Relaxed structures: Mg4SiGe

One point defect at a time was put into strained Mg4SiGe: Ge-on-Mg antisite (next to 3 Ge and 1 Si); Si vacancy; Ge-on-Si antisite. The perfect cell has 24 atoms. Its lattice was held, and the atoms relaxed.

A neutral Ge-on-Mg antisite (next to 3 Ge and 1 Si) in Mg4SiGe (R-3m), under +1.6% of biaxial strain in the (0001) plane ({111} on the underlying cubic axes), 24-atom cell, relaxed in PBE (VASP):
{"group": "R3m", "cell": {"a": 9.179, "c": 21.96}, "sites": [["Ge", "3a", 0, 0, 0.1244], ["Ge", "3a", 0, 0, 0.4997], ["Ge", "9b", 0.0024, 0.5012, 0.5002], ["Mg", "3a", 0, 0, 0.374], ["Mg", "3a", 0, 0, 0.6251], ["Mg", "3a", 0, 0, 0.8758], ["Mg", "9b", 0.001, 0.5005, 0.1245], ["Mg", "9b", 0.0013, 0.5007, 0.3743], ["Mg", "9b", 0.0019, 0.501, 0.8745], ["Mg", "9b", 0.1668, 0.3337, 0.9598], ["Si", "3a", 0, 0, 0.0018], ["Si", "9b", 0.0002, 0.5001, 0.9997]]}

A neutral Si vacancy in Mg4SiGe (R-3m), under +1.6% of biaxial strain in the (0001) plane ({111} on the underlying cubic axes), 24-atom cell, spin-polarized, relaxed in PBE (VASP):
{"group": "R-3m", "cell": {"a": 9.179, "c": 21.96}, "sites": [["Ge", "3b", 0, 0, 0.5], ["Ge", "9d", 0, 0.5, 0.5], ["Mg", "6c", 0, 0, 0.1208], ["Mg", "6c", 0, 0, 0.3746], ["Mg", "18h", 0.0011, 0.5005, 0.627], ["Mg", "18h", 0.0013, 0.5006, 0.8751], ["Si", "9e", 0, 0.5, 0]]}

A neutral Ge-on-Si antisite in Mg4SiGe (R-3m), under +1.6% of biaxial strain in the (0001) plane ({111} on the underlying cubic axes), 24-atom cell, relaxed in PBE (VASP):
{"group": "R-3m", "cell": {"a": 9.179, "c": 21.96}, "sites": [["Ge", "3a", 0, 0, 0], ["Ge", "3b", 0, 0, 0.5], ["Ge", "9d", 0, 0.5, 0.5], ["Mg", "6c", 0, 0, 0.1253], ["Mg", "6c", 0, 0, 0.3743], ["Mg", "18h", 0.0001, 0.5001, 0.1249], ["Mg", "18h", 0.0011, 0.5006, 0.3743], ["Si", "9e", 0, 0.5, 0]]}
